Relaxed structures: TiS

In TiS, every Ti atom was replaced by V or Hf. Each began in the structure of TiS, and the atoms and the lattice relaxed within its symmetry.

VS (P-6m2), relaxed in optB88-vdW (CP2K):
{"group": "P-6m2", "cell": {"a": 3.163, "c": 3.088}, "sites": [["S", "1b", 0, 0, 0.5], ["V", "1e", "2/3", "1/3", 0]]}

HfS (P-6m2), relaxed in TM (VASP):
{"group": "P-6m2", "cell": {"a": 3.357, "c": 3.433}, "sites": [["Hf", "1e", "2/3", "1/3", 0], ["S", "1b", 0, 0, 0.5]]}

HfS (P-6m2), relaxed in optB88-vdW (CP2K):
{"group": "P-6m2", "cell": {"a": 3.386, "c": 3.462}, "sites": [["Hf", "1e", "2/3", "1/3", 0], ["S", "1b", 0, 0, 0.5]]}

VS (P-6m2), held on the lattice of TiS, relaxed in r2SCAN (our DFT code):
{"group": "P-6m2", "cell": {"a": 3.266, "c": 3.211}, "sites": [["S", "1b", 0, 0, 0.5], ["V", "1e", "2/3", "1/3", 0]]}

VS (P-6m2), held on the lattice of TiS, relaxed in PBEsol (our DFT code):
{"group": "P-6m2", "cell": {"a": 3.221, "c": 3.184}, "sites": [["S", "1b", 0, 0, 0.5], ["V", "1e", "2/3", "1/3", 0]]}

VS (P-6m2), held on the lattice of TiS, relaxed in LDA (GPAW):
{"group": "P-6m2", "cell": {"a": 3.197, "c": 3.161}, "sites": [["S", "1b", 0, 0, 0.5], ["V", "1e", "2/3", "1/3", 0]]}

VS (P-6m2), held on the lattice of TiS, relaxed in TM (VASP):
{"group": "P-6m2", "cell": {"a": 3.244, "c": 3.216}, "sites": [["S", "1b", 0, 0, 0.5], ["V", "1e", "2/3", "1/3", 0]]}

VS (P-6m2), held on the lattice of TiS, relaxed in optB88-vdW (CP2K):
{"group": "P-6m2", "cell": {"a": 3.275, "c": 3.22}, "sites": [["S", "1b", 0, 0, 0.5], ["V", "1e", "2/3", "1/3", 0]]}
